Relaxed structures: NiCuAl3

Films of NiCuAl3 with (11-20) faces were cut to different thicknesses. Each has the bulk's composition, and bare surfaces. The in-plane lattice was held at the bulk's, and all atoms relaxed.

NiCuAl3 (P-3m1), relaxed in r2SCAN (VASP):
{"group": "P-3m1", "cell": {"a": 4.061, "c": 9.781}, "sites": [["Al", "1a", 0, 0, 0], ["Al", "1b", 0, 0, 0.5], ["Al", "2d", "1/3", "2/3", 0.1834], ["Al", "2d", "1/3", "2/3", 0.6693], ["Cu", "2d", "1/3", "2/3", 0.9245], ["Ni", "2d", "1/3", "2/3", 0.4256]]}

NiCuAl3 (P-3m1), relaxed in PBEsol (VASP):
{"group": "P-3m1", "cell": {"a": 4.061, "c": 9.779}, "sites": [["Al", "1a", 0, 0, 0], ["Al", "1b", 0, 0, 0.5], ["Al", "2d", "1/3", "2/3", 0.1838], ["Al", "2d", "1/3", "2/3", 0.6698], ["Cu", "2d", "1/3", "2/3", 0.9252], ["Ni", "2d", "1/3", "2/3", 0.4262]]}

The (11-20) surface of NiCuAl3 (P-3m1), 4.1 Å film, relaxed in r2SCAN (VASP):
20
Lattice="9.7811 0 0 0 7.0347 0 0 0 15.0306" pbc="T T F"
Al 0 3.517 6.411
Cu 0.699 1.116 6.458
Al 8.025 1.196 6.547
Al 4.891 3.517 6.464
Al 1.756 5.839 6.547
Cu 9.082 5.919 6.458
Al 3.206 1.082 6.605
Ni 5.612 1.155 6.598
Ni 4.169 5.879 6.598
Al 6.575 5.953 6.605
Ni 4.169 2.362 8.433
Al 6.575 2.436 8.426
Al 3.206 4.599 8.426
Ni 5.612 4.673 8.433
Al 1.756 2.322 8.484
Al 8.025 4.713 8.484
Al 0 0 8.62
Al 4.891 0 8.567
Cu 9.082 2.401 8.573
Cu 0.699 4.633 8.573

The (11-20) surface of NiCuAl3 (P-3m1), 4.1 Å film, relaxed in PBEsol (VASP):
20
Lattice="9.7787 0 0 0 7.0346 0 0 0 15.0306" pbc="T T F"
Al 0 3.517 6.393
Al 4.889 3.517 6.442
Cu 0.695 1.108 6.464
Al 8.017 1.205 6.528
Al 1.762 5.83 6.528
Cu 9.084 5.926 6.464
Al 3.2 1.086 6.589
Ni 5.605 1.151 6.607
Ni 4.174 5.884 6.607
Al 6.579 5.948 6.589
Ni 4.174 2.366 8.423
Al 6.579 2.431 8.441
Al 3.2 4.604 8.441
Ni 5.605 4.668 8.423
Al 1.762 2.312 8.503
Al 8.017 4.722 8.503
Al 0 0 8.637
Al 4.889 0 8.589
Cu 9.084 2.409 8.567
Cu 0.695 4.626 8.567

The (11-20) surface of NiCuAl3 (P-3m1), 6.1 Å film, relaxed in r2SCAN (VASP):
30
Lattice="9.7811 0 0 0 7.0347 0 0 0 17.0612" pbc="T T F"
Al 0 3.517 6.345
Cu 0.69 1.151 6.502
Al 8.003 1.184 6.474
Al 4.891 3.517 6.507
Al 1.778 5.85 6.474
Cu 9.091 5.884 6.502
Al 3.209 1.097 6.564
Ni 5.601 1.178 6.618
Ni 4.18 5.857 6.618
Al 6.572 5.938 6.564
Al 0 0 8.531
Al 4.891 0 8.531
Al 1.762 2.338 8.531
Al 6.578 2.346 8.531
Ni 4.146 2.373 8.531
Cu 9.07 2.406 8.531
Cu 0.711 4.628 8.531
Al 3.203 4.689 8.531
Ni 5.635 4.662 8.531
Al 8.019 4.696 8.531
Ni 5.601 1.178 10.443
Ni 4.18 5.857 10.443
Al 3.209 1.097 10.498
Al 6.572 5.938 10.498
Cu 0.69 1.151 10.56
Al 8.003 1.184 10.587
Al 4.891 3.517 10.554
Al 1.778 5.85 10.587
Cu 9.091 5.884 10.56
Al 0 3.517 10.717

The (11-20) surface of NiCuAl3 (P-3m1), 6.1 Å film, relaxed in PBEsol (VASP):
30
Lattice="9.7787 0 0 0 7.0346 0 0 0 17.0612" pbc="T T F"
Al 0 3.517 6.329
Cu 0.691 1.144 6.493
Al 7.997 1.197 6.464
Al 4.889 3.517 6.496
Al 1.782 5.837 6.464
Cu 9.088 5.891 6.493
Al 3.204 1.098 6.557
Ni 5.597 1.177 6.618
Ni 4.182 5.858 6.618
Al 6.575 5.936 6.557
Al 0 0 8.531
Al 4.889 0 8.531
Al 1.765 2.336 8.531
Al 6.582 2.343 8.531
Ni 4.152 2.376 8.531
Cu 9.077 2.412 8.531
Cu 0.702 4.623 8.531
Al 3.197 4.692 8.531
Ni 5.627 4.659 8.531
Al 8.013 4.699 8.531
Ni 5.597 1.177 10.444
Ni 4.182 5.858 10.444
Al 3.204 1.098 10.504
Al 6.575 5.936 10.504
Cu 0.691 1.144 10.568
Al 7.997 1.197 10.597
Al 4.889 3.517 10.565
Al 1.782 5.837 10.597
Cu 9.088 5.891 10.568
Al 0 3.517 10.732

The (11-20) surface of NiCuAl3 (P-3m1), 8.1 Å film, relaxed in r2SCAN (VASP):
40
Lattice="9.7811 0 0 0 7.0347 0 0 0 19.0919" pbc="T T F"
Al 0 3.517 6.351
Al 3.222 1.074 6.549
Cu 0.697 1.153 6.469
Al 8.001 1.213 6.454
Al 4.891 3.517 6.526
Al 1.781 5.822 6.454
Cu 9.084 5.882 6.469
Al 6.559 5.96 6.549
Ni 5.597 1.179 6.631
Ni 4.184 5.856 6.631
Al 0 0 8.476
Al 1.772 2.345 8.466
Al 6.578 2.337 8.523
Al 3.204 4.698 8.523
Al 8.009 4.69 8.466
Al 4.891 0 8.569
Ni 4.153 2.35 8.559
Cu 9.066 2.382 8.568
Cu 0.715 4.653 8.568
Ni 5.628 4.684 8.559
Cu 0.715 1.136 10.524
Ni 5.628 1.167 10.533
Al 4.891 3.517 10.522
Ni 4.153 5.868 10.533
Cu 9.066 5.899 10.524
Al 3.204 1.181 10.569
Al 8.009 1.173 10.626
Al 0 3.517 10.616
Al 1.772 5.862 10.626
Al 6.578 5.854 10.569
Ni 4.184 2.338 12.46
Al 6.559 2.443 12.543
Al 3.222 4.592 12.543
Ni 5.597 4.696 12.46
Al 4.891 0 12.566
Al 1.781 2.305 12.638
Cu 9.084 2.365 12.623
Cu 0.697 4.67 12.623
Al 8.001 4.73 12.638
Al 0 0 12.741

The (11-20) surface of NiCuAl3 (P-3m1), 8.1 Å film, relaxed in PBEsol (VASP):
40
Lattice="9.7787 0 0 0 7.0346 0 0 0 19.0919" pbc="T T F"
Al 0 3.517 6.333
Al 7.995 1.225 6.442
Al 1.784 5.81 6.442
Cu 0.694 1.145 6.459
Al 3.217 1.075 6.543
Al 4.889 3.517 6.514
Cu 9.085 5.89 6.459
Al 6.562 5.96 6.543
Ni 5.593 1.179 6.634
Ni 4.186 5.856 6.634
Al 0 0 8.474
Al 1.773 2.343 8.466
Al 6.581 2.335 8.528
Al 3.197 4.7 8.528
Al 8.006 4.692 8.466
Al 4.889 0 8.572
Ni 4.157 2.352 8.556
Cu 9.072 2.386 8.563
Cu 0.706 4.649 8.563
Ni 5.621 4.682 8.556
Cu 0.706 1.132 10.529
Ni 5.621 1.165 10.535
Al 4.889 3.517 10.52
Ni 4.157 5.87 10.535
Cu 9.072 5.903 10.529
Al 3.197 1.183 10.564
Al 8.006 1.175 10.626
Al 0 3.517 10.618
Al 1.773 5.86 10.626
Al 6.581 5.852 10.564
Ni 4.186 2.339 12.457
Al 6.562 2.442 12.549
Al 3.217 4.592 12.549
Ni 5.593 4.696 12.457
Al 4.889 0 12.578
Al 1.784 2.293 12.65
Cu 9.085 2.372 12.633
Cu 0.694 4.662 12.633
Al 7.995 4.742 12.65
Al 0 0 12.758
